Crystal record: HfVGe2 (R-3m)

HfVGe2 was derived from HfTiGe2 (R-3m; itself made from TiC by substitution) by replacing Ti by V.

Method
PBE: plane-wave DFT (VASP), gave the structure
PET-OMat-S: machine-learned potential, relaxed for itself

Computing times, on virtual CPUs of a shared server
Method | k-points | One run
PBE (VASP) | 11×11×11 | 4.2 min on 1 CPU
PET-OMat-S | n/a | under 1 s on 1 CPU
One run is the wall time to compute the 4-atom cell from scratch, at fixed geometry with those k-points, plus any analysis of its bands, orbitals and charges, which differs between methods.

A machine-learned potential finds that this structure, once disturbed, distorts and gains at least 86 meV per atom. The plasma energy is the unscreened one, from the bands' slopes on the Fermi surface, which was sampled on a fine grid of its own, and not on the k-mesh. It is not the plasmon's energy, which is shifted by transitions between bands. Among metals that have been measured, Drude fits to optical data mostly come within 10% of such values for simple and noble metals. They are up to about 40% lower for transition metals and their compounds, and lower still for strongly correlated ones. The mean over directions is a root mean square. Spin-orbit coupling can matter with Hf: in tests on metals with 5d elements, it lowered the plasma energy by 5% typically and 17% at most. Bulk HfVGe2 was computed with parallel spins. At its relaxed geometry under PBE, the lower of two antiparallel starts ends within 15 meV per magnetic atom, so the true order is left open.

Properties
Formation energy (eV/atom): PBE gives −0.234, PET-OMat-S gives −0.236
Spin moment per atom (μB): PBE gives 0.18
Volume per atom (Å³): PBE gives 17.93, PET-OMat-S gives 17.78
Drude plasma energy (mean over directions), in eV: PBE gives 3.06

It has no band gap in PBE, and the states at the Fermi level are mainly V d. All-electron LDA (VWN) in the program FLEUR disagrees on the spin moment per atom, giving 0.00 μB.

Stability
At 0 K, PET-OMat-S finds it unstable, with imaginary vibration in a supercell of 32 atoms (down to 47i cm⁻¹).

Structure
The crystal is trigonal (R-3m). Its primitive cell in JSON:
{"lattice_angstrom": [[1.8571, 3.2166, 0.0], [-1.8571, 3.2166, 0.0], [0.0, -2.1444, 6.002]], "species": ["V", "Ge", "Ge", "Hf"], "fractional": [[0.0, 0.0, 0.0], [0.7416, 0.7416, 0.2249], [0.2584, 0.2584, 0.7751], [0.5, 0.5, 0.5]]}